Monoclinic Cd5HgSe2Te4 from first principles

Cd5HgSe2Te4 was modelled from Hg3SeTe2 (I-4m2; itself made from HgTe by substitution) by replacing 83.3% of the Hg by Cd in an ordered pattern.

How was it computed?
We optimised the atoms and lattice with plane-wave r2SCAN in our DFT code, keeping the symmetry. We then ran the hybrid HSE06 (VASP) on the result. For comparison we relaxed it with PBEsol (our DFT code).

Computing times, on virtual CPUs of a shared AMD EPYC server
Method | k-points | One run
r2SCAN (our DFT code) | 4×4×4 | 2.4 min on 2 CPUs
PBEsol (our DFT code) | 4×4×4 | 2.1 min on 1 CPU
r2SCAN+D3(BJ)-ATM (our DFT code) | 4×4×4 | 86 s on 2 CPUs
HSE06 (VASP) | 2×2×2 | not given
PBE0 (VASP) | 2×2×2 | not given
One run is the wall time to compute the 12-atom cell from scratch, at fixed geometry with those k-points, plus any analysis of its bands, orbitals and charges, which differs between methods.

Spin-orbit coupling is left out of the properties listed below, though the crystal holds Hg and Te.

Where are the atoms?
data_Cd5HgSe2Te4
_symmetry_space_group_name_H-M 'C2'
_symmetry_Int_Tables_number 5
_cell_length_a 6.436
_cell_length_b 19.178
_cell_length_c 6.436
_cell_angle_alpha 90
_cell_angle_beta 90.02
_cell_angle_gamma 90
loop_
_atom_site_label
_atom_site_fract_x
_atom_site_fract_y
_atom_site_fract_z
Se1 0.2487 0.7492 0.2508
Te1 0.2453 0.4127 0.2456
Te2 0.2494 0.0873 0.2502
Cd1 0 0.1749 0.5
Cd2 0 0.6744 0
Cd3 0 0 0
Cd4 0 0.5003 0.5
Cd5 0 0.3218 0
Hg1 0 0.83 0.5

What is known of its stability?
At 0 K, r2SCAN finds no imaginary vibration at the zone centre. Its r2SCAN energy of mixing from Hg3SeTe2 and Cd3SeTe2 in the I-4m2 structure is +6 meV/atom.

What does the calculation predict?
Method | Band gap (eV) | Formation energy (eV/atom) | Volume per atom (Å³) | Bulk modulus (GPa)
r2SCAN | 0.72 | −0.547 | 33.10 | n/a
HSE06 | 1.12 | n/a | n/a | n/a
PBEsol | 0.24 | −0.383 | 32.14 | 44

In r2SCAN the gap is direct in this ordered cell; the valence edge is mainly Te p. PBE0 typically makes a semiconductor's gap 0.5 eV too wide. The hybrid PBE0 in the program VASP disagrees on the band gap, giving 1.69 eV.